Relaxed structures: K2Li2ThS4

In K2Li2ThS4, every Li atom was replaced by Na or Ag. Each began in the structure of K2Li2ThS4, and the atoms and the lattice relaxed within its symmetry.

K2Li2ThS4 (C2/m), relaxed in optB86b-vdW (VASP):
{"group": "C2/m", "cell": {"a": 14.905, "b": 4.131, "c": 7.457, "beta": 110.56}, "sites": [["K", "4i", 0.1393, 0, 0.5633], ["Li", "4i", 0.1839, 0.5, 0.9896], ["S", "4i", 0.0183, 0.5, 0.7617], ["S", "4i", 0.1984, 0, 0.1731], ["Th", "2a", 0, 0, 0]]}

K2Li2ThS4 (C2/m), relaxed in r2SCAN+D4+SOC (our DFT code):
{"group": "C2/m", "cell": {"a": 14.919, "b": 4.135, "c": 7.492, "beta": 110.68}, "sites": [["K", "4i", 0.1394, 0, 0.564], ["Li", "4i", 0.1843, 0.5, 0.9896], ["S", "4i", 0.0188, 0.5, 0.7635], ["S", "4i", 0.1985, 0, 0.1708], ["Th", "2a", 0, 0, 0]]}

K2Na2ThS4 (C2/m), relaxed in PBEsol (our DFT code):
{"group": "C2/m", "cell": {"a": 14.728, "b": 4.277, "c": 10.435, "beta": 126.49}, "sites": [["K", "4i", 0.1824, 0, 0.7973], ["Na", "4i", 0.1484, 0.5, 0.3819], ["S", "4i", 0.0671, 0.5, 0.8958], ["S", "4i", 0.2103, 0, 0.2876], ["Th", "2a", 0, 0, 0]]}

K2Na2ThS4 (C2/m), relaxed in r2SCAN+D4+SOC (our DFT code):
{"group": "C2/m", "cell": {"a": 14.774, "b": 4.301, "c": 10.559, "beta": 127.16}, "sites": [["K", "4i", 0.1784, 0, 0.7927], ["Na", "4i", 0.1499, 0.5, 0.3812], ["S", "4i", 0.0674, 0.5, 0.8956], ["S", "4i", 0.2126, 0, 0.2909], ["Th", "2a", 0, 0, 0]]}

K2Ag2ThS4 (C2/m), relaxed in PBEsol (our DFT code):
{"group": "C2/m", "cell": {"a": 14.837, "b": 4.121, "c": 7.614, "beta": 110.26}, "sites": [["Ag", "4i", 0.18, 0.5, 0.9862], ["K", "4i", 0.1373, 0, 0.5692], ["S", "4i", 0.0113, 0.5, 0.7586], ["S", "4i", 0.1972, 0, 0.1971], ["Th", "2a", 0, 0, 0]]}

K2Ag2ThS4 (C2/m), relaxed in optB86b-vdW (VASP):
{"group": "C2/m", "cell": {"a": 14.944, "b": 4.136, "c": 7.645, "beta": 110.62}, "sites": [["Ag", "4i", 0.1806, 0.5, 0.9861], ["K", "4i", 0.1366, 0, 0.5693], ["S", "4i", 0.0101, 0.5, 0.7558], ["S", "4i", 0.1974, 0, 0.2024], ["Th", "2a", 0, 0, 0]]}

K2Ag2ThS4 (C2/m), relaxed in r2SCAN+D4+SOC (our DFT code):
{"group": "C2/m", "cell": {"a": 15.024, "b": 4.151, "c": 7.669, "beta": 110.9}, "sites": [["Ag", "4i", 0.182, 0.5, 0.9862], ["K", "4i", 0.1371, 0, 0.5676], ["S", "4i", 0.011, 0.5, 0.7585], ["S", "4i", 0.1969, 0, 0.2], ["Th", "2a", 0, 0, 0]]}

K2Ag2ThS4 (C2/m), relaxed in MS1 (VASP):
{"group": "C2/m", "cell": {"a": 15.063, "b": 4.169, "c": 7.783, "beta": 110.55}, "sites": [["Ag", "4i", 0.1814, 0.5, 0.987], ["K", "4i", 0.1376, 0, 0.5681], ["S", "4i", 0.0118, 0.5, 0.7634], ["S", "4i", 0.1958, 0, 0.1956], ["Th", "2a", 0, 0, 0]]}
